LuGaB4 (Cmmm)

This crystal was built from LuAlB4 (Cmmm) by replacing Al by Ga.

How was it computed?
We optimised the atoms and lattice with plane-wave r2SCAN, keeping the symmetry. For comparison we relaxed it with PBEsol and the machine-learned potential SevenNet-l3i5.

Computing times, on virtual CPUs of a shared Intel Xeon (Granite Rapids) server
Method | k-points | One run
r2SCAN | 6×6×9 | 2.4 min on 1 CPU
PBEsol | 6×6×9 | 75 s on 1 CPU
SevenNet-l3i5 | n/a | 1.3 s on 1 CPU
One run is the wall time to compute the 12-atom cell from scratch, at fixed geometry with those k-points, plus any analysis of its bands, orbitals and charges, which differs between methods.

The density of states is a broadened average over interpolated bands, and can be 20% or more from the value at the Fermi level itself.

Where are the atoms?
data_LuGaB4
_symmetry_space_group_name_H-M 'Cmmm'
_symmetry_Int_Tables_number 65
_cell_length_a 7.259
_cell_length_b 9.24
_cell_length_c 3.625
_cell_angle_alpha 90
_cell_angle_beta 90
_cell_angle_gamma 90
loop_
_atom_site_label
_atom_site_fract_x
_atom_site_fract_y
_atom_site_fract_z
B1 0.278 0.1605 0.5
B2 0 0.4075 0.5
B3 0.1189 0 0.5
Ga1 0.3138 0 0
Lu1 0 0.2005 0

What does the calculation predict?
Property | r2SCAN | PBEsol | SevenNet-l3i5
Formation energy (eV/atom) | −0.314 | −0.310 | −0.337
Volume per atom (Å³) | 10.13 | 9.94 | 10.14
Bulk modulus (GPa) | n/a | 174 | 181
Density of states within 0.4 eV of E_F (states/eV per atom) | 0.11 | 0.13 | n/a
Shear modulus (GPa) | n/a | 107 | 84
Debye temperature from elasticity (K) | n/a | 562 | 501

It has no band gap in r2SCAN, and the states at the Fermi level are mainly B p and Lu d. With 7×7×12 k-points in place of 6×6×9, r2SCAN gives a density of states within 0.4 eV of E_F of 0.13 states/eV per atom.

What is known of its stability?
At 0 K, r2SCAN finds no imaginary vibration at the zone centre.